Computed properties of Cs3KAg2P2 (Pm)

The starting structure is a calculated one from the Open Quantum Materials Database.

Method
We optimised the atoms and lattice with plane-wave r2SCAN in our DFT code, keeping the symmetry. We then ran the hybrid DSH+SOC (our DFT code) on the result. For comparison we relaxed it with the hybrid HSE06 (VASP) and PBEsol (our DFT code).

Computing times, on virtual CPUs of a shared AMD EPYC server
Method | k-points | One run
r2SCAN (our DFT code) | 4×4×4 | 76 s on 1 CPU
PBEsol (our DFT code) | 4×4×4 | 47 s on 1 CPU
r2SCAN+D3(BJ)-ATM (our DFT code) | 4×4×4 | 48 s on 1 CPU
DSH+SOC (our DFT code) | 2×2×2 | 3 min on 2 CPUs
HSE06 (VASP) | 3×3×3 | not given
One run is the wall time to compute the 8-atom cell from scratch, at fixed geometry with those k-points, plus any analysis of its bands, orbitals and charges, which differs between methods. One run of DSH+SOC (our DFT code) leaves out the run for its permittivity. Semilocal runs correct the energies, forces and stresses of HSE06 (VASP) for a coarse k-mesh, and a single run's time leaves them out.

The formation energy's elemental references include orthorhombic P. DSH is the doubly screened hybrid on PBE, with full exact exchange at short range, a share 1/ε∞ at long range, and a range that follows from the valence electrons' density. By the cell's electronic permittivity in r2SCAN, 1/ε∞ is 16.6%. The HSE06 k-mesh is coarse, which can put its gap about 0.05 eV off.

Structure
The crystal is monoclinic (Pm). Its primitive cell in POSCAR format:
Cs3KAg2P2
1.0
6.5563 0 -0.0707
0 6.2333 0
-1.9384 0 6.5925
P K Ag Cs
2 1 2 3
Direct
0.2318 0 0.5605
0.6713 0.5 0.0575
0.273 0.5 0.3102
0.4612 0.2482 0.8048
0.4612 0.7518 0.8048
0.0084 0 0.9963
0.6539 0 0.3271
0.9231 0.5 0.6297

Properties
Property | Method and value
Band gap (eV) | r2SCAN gives 1.25, HSE06 gives 1.61, PBEsol gives 0.94, DSH+SOC gives 2.04
Formation energy (eV/atom) | r2SCAN gives −0.415, HSE06 gives −0.327, PBEsol gives −0.324
Volume per atom (Å³) | r2SCAN gives 33.57, HSE06 gives 34.17, PBEsol gives 31.97
Bulk modulus (GPa) | PBEsol gives 21
Harmonic-mean electron mass (m_e) | HSE06 gives 0.400
Harmonic-mean hole mass (m_e) | r2SCAN gives 1.73, HSE06 gives 1.64, PBEsol gives 1.62
Shear modulus (GPa) | PBEsol gives 8
Debye temperature from elasticity (K) | PBEsol gives 138
Highest TO phonon at Γ (cm⁻¹) | r2SCAN gives 284, PBEsol gives 293

In r2SCAN the gap is direct.

Stability
At 0 K, r2SCAN finds no imaginary vibration at the zone centre.